Relaxed structures: Ba3TaTi2O9

Hydrostatic pressure was applied to Ba3TaTi2O9. The atoms and the lattice relaxed at each pressure.

Ba3TaTi2O9 (P4/mmm), at 3 GPa, relaxed in r2SCAN (VASP):
{"group": "P4/mmm", "cell": {"a": 4.014, "c": 12.08}, "sites": [["Ba", "1d", 0.5, 0.5, 0.5], ["Ba", "2h", 0.5, 0.5, 0.178], ["O", "1b", 0, 0, 0.5], ["O", "2f", 0, 0.5, 0], ["O", "2g", 0, 0, 0.1644], ["O", "4i", 0, 0.5, 0.3337], ["Ta", "1a", 0, 0, 0], ["Ti", "2g", 0, 0, 0.3385]]}

Ba3TaTi2O9 (P4/mmm), at 3 GPa, relaxed in PBEsol (VASP):
{"group": "P4/mmm", "cell": {"a": 3.991, "c": 11.988}, "sites": [["Ba", "1d", 0.5, 0.5, 0.5], ["Ba", "2h", 0.5, 0.5, 0.1783], ["O", "1b", 0, 0, 0.5], ["O", "2f", 0, 0.5, 0], ["O", "2g", 0, 0, 0.1656], ["O", "4i", 0, 0.5, 0.3338], ["Ta", "1a", 0, 0, 0], ["Ti", "2g", 0, 0, 0.3382]]}

Ba3TaTi2O9 (P4/mmm), at 3 GPa, relaxed in PBE (SIESTA):
{"group": "P4/mmm", "cell": {"a": 4.035, "c": 12.155}, "sites": [["Ba", "1d", 0.5, 0.5, 0.5], ["Ba", "2h", 0.5, 0.5, 0.1778], ["O", "1b", 0, 0, 0.5], ["O", "2f", 0, 0.5, 0], ["O", "2g", 0, 0, 0.1642], ["O", "4i", 0, 0.5, 0.3339], ["Ta", "1a", 0, 0, 0], ["Ti", "2g", 0, 0, 0.3387]]}

Ba3TaTi2O9 (P4/mmm), at 6 GPa, relaxed in r2SCAN (VASP):
{"group": "P4/mmm", "cell": {"a": 3.995, "c": 12.009}, "sites": [["Ba", "1d", 0.5, 0.5, 0.5], ["Ba", "2h", 0.5, 0.5, 0.1778], ["O", "1b", 0, 0, 0.5], ["O", "2f", 0, 0.5, 0], ["O", "2g", 0, 0, 0.165], ["O", "4i", 0, 0.5, 0.3337], ["Ta", "1a", 0, 0, 0], ["Ti", "2g", 0, 0, 0.3383]]}

Ba3TaTi2O9 (P4/mmm), at 6 GPa, relaxed in PBEsol (VASP):
{"group": "P4/mmm", "cell": {"a": 3.972, "c": 11.92}, "sites": [["Ba", "1d", 0.5, 0.5, 0.5], ["Ba", "2h", 0.5, 0.5, 0.1781], ["O", "1b", 0, 0, 0.5], ["O", "2f", 0, 0.5, 0], ["O", "2g", 0, 0, 0.1661], ["O", "4i", 0, 0.5, 0.3337], ["Ta", "1a", 0, 0, 0], ["Ti", "2g", 0, 0, 0.338]]}

Ba3TaTi2O9 (P4/mmm), at 6 GPa, relaxed in PBE (SIESTA):
{"group": "P4/mmm", "cell": {"a": 4.015, "c": 12.076}, "sites": [["Ba", "1d", 0.5, 0.5, 0.5], ["Ba", "2h", 0.5, 0.5, 0.1775], ["O", "1b", 0, 0, 0.5], ["O", "2f", 0, 0.5, 0], ["O", "2g", 0, 0, 0.1648], ["O", "4i", 0, 0.5, 0.3337], ["Ta", "1a", 0, 0, 0], ["Ti", "2g", 0, 0, 0.3384]]}

Ba3TaTi2O9 (P4/mmm), at 9 GPa, relaxed in r2SCAN (VASP):
{"group": "P4/mmm", "cell": {"a": 3.977, "c": 11.945}, "sites": [["Ba", "1d", 0.5, 0.5, 0.5], ["Ba", "2h", 0.5, 0.5, 0.1776], ["O", "1b", 0, 0, 0.5], ["O", "2f", 0, 0.5, 0], ["O", "2g", 0, 0, 0.1655], ["O", "4i", 0, 0.5, 0.3336], ["Ta", "1a", 0, 0, 0], ["Ti", "2g", 0, 0, 0.3381]]}

Ba3TaTi2O9 (P4/mmm), at 9 GPa, relaxed in PBEsol (VASP):
{"group": "P4/mmm", "cell": {"a": 3.954, "c": 11.859}, "sites": [["Ba", "1d", 0.5, 0.5, 0.5], ["Ba", "2h", 0.5, 0.5, 0.1779], ["O", "1b", 0, 0, 0.5], ["O", "2f", 0, 0.5, 0], ["O", "2g", 0, 0, 0.1665], ["O", "4i", 0, 0.5, 0.3337], ["Ta", "1a", 0, 0, 0], ["Ti", "2g", 0, 0, 0.3379]]}

Ba3TaTi2O9 (P4/mmm), at 9 GPa, relaxed in PBE (SIESTA):
{"group": "P4/mmm", "cell": {"a": 3.996, "c": 12.004}, "sites": [["Ba", "1d", 0.5, 0.5, 0.5], ["Ba", "2h", 0.5, 0.5, 0.1772], ["O", "1b", 0, 0, 0.5], ["O", "2f", 0, 0.5, 0], ["O", "2g", 0, 0, 0.1654], ["O", "4i", 0, 0.5, 0.3337], ["Ta", "1a", 0, 0, 0], ["Ti", "2g", 0, 0, 0.3382]]}
